Cu2ZnSiS2Se2 (Fmm2)

The starting structure is a calculated one from the Open Quantum Materials Database.

We optimised the atoms and lattice with plane-wave r2SCAN in our DFT code, keeping the symmetry. We then ran the hybrid HSE06 (our DFT code) on the result.

Computing times, on virtual CPUs of a shared AMD EPYC server
Method | k-points | One run
r2SCAN (our DFT code) | 6×6×6 | 82 s on 1 CPU
OFR2 (VASP) | 6×6×6 | not given
r2SCAN+D3(BJ)-ATM (our DFT code) | 6×6×6 | 49 s on 1 CPU
HSE06 (our DFT code) | 3×3×3 | 62 s on 1 CPU
M06-HF (VASP) | 3×3×3 | not given
One run is the wall time to compute the 8-atom cell from scratch, at fixed geometry with those k-points, plus any analysis of its bands, orbitals and charges, which differs between methods.

The formation energy's elemental references include the S8 molecule. For the thermal conductivity, force constants were fitted to randomly displaced supercells, with k-meshes of their own, for the phonons' Boltzmann equation with three-phonon, four-phonon and isotope scattering. The crystal is perfect, ordered and at its 0 K volume, and conduction and scattering by electrons are left out. With r2SCAN or PBEsol, half of about 90 measured crystals came within a fifth and nine in ten within a factor of 2, not counting the softest and most anharmonic, for which no value is given. A random alloy can conduct several times less than an ordered one, and tens of times less if its masses differ widely. A learned potential lacks long-range dipole forces, and is typically 10 to 25% from DFT.

The crystal is orthorhombic, Fmm2 (No. 42), with a = 7.535 Å, b = 7.653 Å, c = 10.789 Å. Its sites are Si 4a (0, 0, 0.7323); S 8d (0.268, 0, 0.1131); Cu 8b (1/4, 1/4, 0.0007); Zn 4a (0, 0, 0.2309); Se 8c (0, 0.262, 0.3611).

At 0 K, r2SCAN finds no imaginary vibration at the zone centre.

Property | Method and value
Band gap (eV) | r2SCAN gives 1.21, HSE06 gives 1.99
Formation energy (eV/atom) | r2SCAN gives −0.581
Volume per atom (Å³) | r2SCAN gives 19.44
Mean lattice thermal conductivity at 300 K (W/(m K)) | r2SCAN gives 6.17

In r2SCAN the gap is direct; the valence edge is mainly Se p and Cu d. M06-HF typically makes a semiconductor's gap 4.5 eV too wide. The hybrid M06-HF in the program VASP disagrees on the band gap, giving 7.53 eV.